Relaxed structures: In

Films of In were cut with (0001), (10-10), (11-20) or (10-11) faces. Each has the bulk's composition, and bare surfaces. The in-plane lattice was held at the bulk's, and all atoms relaxed.

In (P63/m), relaxed in PBEsol:
{"group": "P6_3/m", "cell": {"a": 8.852, "c": 4.83}, "sites": [["In", "6h", 0.0994, 0.268, 0.25], ["In", "6h", 0.1083, 0.5092, 0.75]]}

The (0001) surface of In (P63/m), 9.8 Å film, relaxed in PBEsol:
24
Lattice="8.8304 0 0 -4.4152 7.6473 0 0 0 20.3594" pbc="T T F"
In 4.939 0.721 6.43
In -0.564 1.905 6.435
In 2.57 3.01 6.43
In 5.737 3.917 6.43
In 3.047 6.206 6.435
In -2.483 7.183 6.435
In 6.878 0.535 8.976
In 1.439 1.423 8.976
In -1.249 3.82 8.969
In 1.732 4.656 8.969
In 4.928 5.689 8.976
In -0.482 6.819 8.969
In 4.898 0.828 11.39
In -0.513 1.958 11.384
In 2.684 2.992 11.39
In 5.664 3.827 11.39
In 2.976 6.224 11.384
In -2.463 7.112 11.384
In 6.898 0.464 13.924
In 1.368 1.441 13.924
In -1.321 3.731 13.929
In 1.845 4.638 13.929
In 4.979 5.742 13.924
In -0.523 6.926 13.929

The (10-10) surface of In (P63/m), 10.1 Å film, relaxed in PBEsol:
16
Lattice="8.8304 0 0 0 4.8572 0 0 0 22.1828" pbc="T T F"
In 2.996 1.214 7.218
In 5.839 1.214 7.213
In 1.463 3.643 7.483
In 7.37 3.643 7.485
In 4.416 3.643 9.301
In 2.431 1.214 10.132
In 6.402 1.214 10.127
In 0.002 3.643 10.158
In 8.829 1.214 12.025
In 2.428 3.643 12.055
In 6.4 3.643 12.05
In 4.415 1.214 12.882
In 1.461 1.214 14.698
In 7.367 1.214 14.7
In 2.992 3.643 14.97
In 5.835 3.643 14.965

The (10-10) surface of In (P63/m), 10.1 Å film, relaxed in r2SCAN:
16
Lattice="9.0539 0 0 0 4.7463 0 0 0 22.1828" pbc="T T F"
In 3.109 1.187 7.213
In 5.956 1.187 7.18
In 1.459 3.56 7.304
In 7.609 3.56 7.291
In 4.536 3.56 9.31
In 2.47 1.187 10.125
In 6.644 1.187 10.076
In 0.006 3.56 10.068
In 9.048 1.187 12.115
In 2.41 3.56 12.107
In 6.584 3.56 12.058
In 4.518 1.187 12.873
In 1.445 1.187 14.892
In 7.595 1.187 14.878
In 3.097 3.56 15.002
In 5.945 3.56 14.97

The (11-20) surface of In (P63/m), 8.8 Å film, relaxed in PBEsol:
24
Lattice="4.8572 0 0 0 15.2947 0 0 0 21.0686" pbc="T T F"
In 3.643 14.733 6.565
In 1.214 9.794 7.027
In 1.214 12.908 7.143
In 3.643 2.384 7.635
In 3.643 5.403 7.892
In 1.214 0.571 8.335
In 3.643 8.485 8.369
In 3.643 11.658 8.569
In 1.214 3.534 9.356
In 1.214 6.834 9.557
In 3.643 14.451 9.757
In 1.214 10.344 10.123
In 3.643 4.951 10.946
In 1.214 0.843 11.312
In 3.643 8.461 11.511
In 3.643 11.761 11.713
In 1.214 3.637 12.5
In 1.214 6.81 12.7
In 3.643 14.723 12.734
In 1.214 9.892 13.177
In 1.214 12.911 13.433
In 3.643 2.387 13.925
In 3.643 5.501 14.041
In 1.214 0.561 14.504

The (11-20) surface of In (P63/m), 8.8 Å film, relaxed in r2SCAN:
24
Lattice="4.7463 0 0 0 15.6819 0 0 0 21.0686" pbc="T T F"
In 3.56 15.492 6.492
In 1.187 10.45 6.7
In 1.187 13.542 7.027
In 3.56 2.667 7.594
In 3.56 5.637 8.021
In 3.56 8.833 8.095
In 3.56 12.01 8.428
In 1.187 0.776 8.482
In 1.187 3.704 9.544
In 1.187 7.055 9.619
In 3.56 14.788 9.634
In 1.187 10.419 9.915
In 3.56 5.263 11.153
In 1.187 0.894 11.434
In 3.56 8.627 11.449
In 3.56 11.978 11.525
In 1.187 3.671 12.64
In 3.56 14.906 12.586
In 1.187 6.849 12.974
In 1.187 10.045 13.048
In 1.187 13.015 13.474
In 3.56 2.139 14.042
In 3.56 5.232 14.369
In 1.187 0.19 14.576

The (10-11) surface of In (P63/m), 8.2 Å film, relaxed in PBEsol:
24
Lattice="10.0779 -0.0169 0 -3.8553 7.9443 0 0 0 20.619" pbc="T T F"
In 2.948 0.189 6.391
In -0.279 5.229 7.153
In 0.797 2.353 7.298
In 5.779 0.029 7.63
In -3.305 6.821 8.077
In 3.741 2.702 8.206
In 3.865 5.751 8.331
In 8.395 1.246 8.632
In -0.505 7.39 9.543
In 7.944 4.374 9.642
In 1.045 4.383 9.821
In 1.241 1.38 10.333
In 5.935 2.103 10.286
In 2.275 7.044 10.798
In 5.455 7.036 10.977
In 3.825 4.036 11.076
In 8.859 2.219 11.987
In -0.544 5.676 12.288
In 3.435 0.781 12.413
In 6.625 4.606 12.542
In 1.397 3.454 12.989
In 6.379 1.129 13.321
In 3.6 6.198 13.466
In 4.228 3.293 14.228
